Relaxed structures: Ir2Pb2O7

Biaxial strain was applied to Ir2Pb2O7 in the (111) plane. Positive strain is tensile. Indices refer to the conventional cell of the ordered crystal (Fd-3m). The atoms and the rest of the lattice relaxed, so that the only stress is the imposed one.

Ir2Pb2O7 (Fd-3m), -1% biaxial strain in the (111) plane, relaxed in PBEsol (VASP):
{"group": "R-3m", "cell": {"a": 7.187, "c": 17.896}, "sites": [["Ir", "3a", 0, 0, 0], ["Ir", "9d", 0, 0.5, 0.5], ["O", "6c", 0, 0, 0.376], ["O", "18h", 0.0588, 0.5294, 0.8607], ["O", "18h", 0.06, 0.53, 0.6095], ["Pb", "3b", 0, 0, 0.5], ["Pb", "9e", 0, 0.5, 0]]}

Ir2Pb2O7 (Fd-3m), +1% biaxial strain in the (111) plane, relaxed in PBEsol (VASP):
{"group": "R-3m", "cell": {"a": 7.332, "c": 17.679}, "sites": [["Ir", "3b", 0, 0, 0.5], ["Ir", "9e", 0, 0.5, 0], ["O", "6c", 0, 0, 0.1259], ["O", "18h", 0.0615, 0.5308, 0.1101], ["O", "18h", 0.0626, 0.5313, 0.359], ["Pb", "3a", 0, 0, 0], ["Pb", "9d", 0, 0.5, 0.5]]}

Ir2Pb2O7 (Fd-3m), +2% biaxial strain in the (111) plane, relaxed in PBEsol (VASP):
{"group": "R-3m", "cell": {"a": 7.405, "c": 17.579}, "sites": [["Ir", "3b", 0, 0, 0.5], ["Ir", "9e", 0, 0.5, 0], ["O", "6c", 0, 0, 0.1268], ["O", "18h", 0.0625, 0.5312, 0.1104], ["O", "18h", 0.0645, 0.5322, 0.3584], ["Pb", "3a", 0, 0, 0], ["Pb", "9d", 0, 0.5, 0.5]]}

Ir2Pb2O7 (Fd-3m), +2% biaxial strain in the (111) plane, other dimensions held, relaxed in PBEsol (VASP):
{"group": "R-3m", "cell": {"a": 7.405, "c": 17.782}, "sites": [["Ir", "3b", 0, 0, 0.5], ["Ir", "9e", 0, 0.5, 0], ["O", "6c", 0, 0, 0.1262], ["O", "18h", 0.0639, 0.5319, 0.1096], ["O", "18h", 0.0651, 0.5325, 0.3585], ["Pb", "3a", 0, 0, 0], ["Pb", "9d", 0, 0.5, 0.5]]}
